Relaxed structures: Ta2NiS5

The amount of La in Ta2NiS5 was varied, by putting it in place of one Ta atom in cells of 32 and 16 atoms. In each cell the atoms and the lattice relaxed.

La substituting for Ta in Ta2NiS5 (Cmcm), 12.5% La, spin-polarized, relaxed in PBE+D3(BJ):
32
Lattice="-1.7261 5.8508 -0.0422 6.9122 0.0028 -0.0024 -3.4506 0.1064 -15.4988" pbc="T T T"
S -1.376 4.508 -15.072
S 1.398 4.505 -15.067
La -3.441 3.267 -13.933
Ta 0.007 2.695 -13.79
S -1.664 1.124 -13.342
S 1.69 1.176 -13.32
S -0.015 3.882 -11.599
Ni -1.671 2.417 -11.489
Ni 1.673 2.459 -11.48
S -3.446 3.857 -11.235
S 1.691 0.933 -9.866
S -1.691 0.926 -9.848
Ta 3.453 2.485 -9.348
Ta -0.003 2.632 -9.341
S -1.731 4.131 -8.429
S 1.733 4.129 -8.428
S 0.002 1.63 -7.021
S 3.458 1.623 -6.961
Ta -1.718 3.194 -6.073
Ta 1.725 3.198 -6.073
S 3.459 4.846 -5.677
S 0.002 4.865 -5.674
Ni 3.458 3.434 -3.971
Ni 0.003 3.482 -3.951
S 1.707 2.024 -3.923
S 5.211 2.028 -3.923
S 3.461 4.918 -2.382
S 0.005 4.922 -2.264
Ta 1.748 3.285 -1.754
Ta 5.177 3.289 -1.754
S 0.005 1.759 -0.911
S 3.461 1.736 -0.797

La substituting for Ta in Ta2NiS5 (Cmcm), 25% La, spin-polarized, relaxed in PBE+D3(BJ):
16
Lattice="3.4617 0 0 1.7308 5.7099 -0.1626 0 -0.4049 16.1514" pbc="T T T"
S 1.731 4.625 0.073
La 3.462 3.042 1.606
S 1.731 0.937 2.405
Ni 1.731 2.068 4.283
S 3.462 3.452 4.474
S 1.731 0.541 5.913
Ta 3.462 2.146 6.467
S 1.731 3.694 7.412
S 3.462 1.177 8.842
Ta 1.731 2.729 9.762
S 3.462 4.393 10.141
S 1.731 1.636 11.95
Ni 3.462 3.026 11.874
S 3.462 4.543 13.443
Ta 1.731 2.978 14.208
S 3.462 1.453 15.056
